Relaxed structures: MoNi3

Superlattices of MoNi3 and NbNi3 were built with (0001) interfaces. Each has n planes of Mo and then n of Nb, and n was varied. Each stands free: its atoms and lattice relaxed, so the two kinds of layer share one in-plane lattice. The two pure crystals are given unstrained, in the same structure.

NbMoNi6 (P-6m2), 1 + 1 superlattice, relaxed in r2SCAN (VASP):
{"group": "P-6m2", "cell": {"a": 5.057, "c": 4.266}, "sites": [["Mo", "1e", "2/3", "1/3", 0], ["Nb", "1b", 0, 0, 0.5], ["Ni", "3j", 0.1712, 0.3423, 0], ["Ni", "3k", 0.0004, 0.5002, 0.5]]}

NbMoNi6 (P-6m2), 1 + 1 superlattice, relaxed in PBEsol (VASP):
{"group": "P-6m2", "cell": {"a": 5.04, "c": 4.241}, "sites": [["Mo", "1c", "1/3", "2/3", 0], ["Nb", "1f", "2/3", "1/3", 0.5], ["Ni", "3j", 0.325, 0.1625, 0], ["Ni", "3k", 0.1668, 0.3335, 0.5]]}

NbMoNi6 (P-3m1), 2 + 2 superlattice, relaxed in PBEsol (VASP):
{"group": "P-3m1", "cell": {"a": 5.033, "c": 8.51}, "sites": [["Mo", "2d", "1/3", "2/3", 0.3738], ["Nb", "2d", "1/3", "2/3", 0.8767], ["Ni", "6i", 0.1647, 0.3294, 0.1283], ["Ni", "6i", 0.1655, 0.331, 0.6224]]}
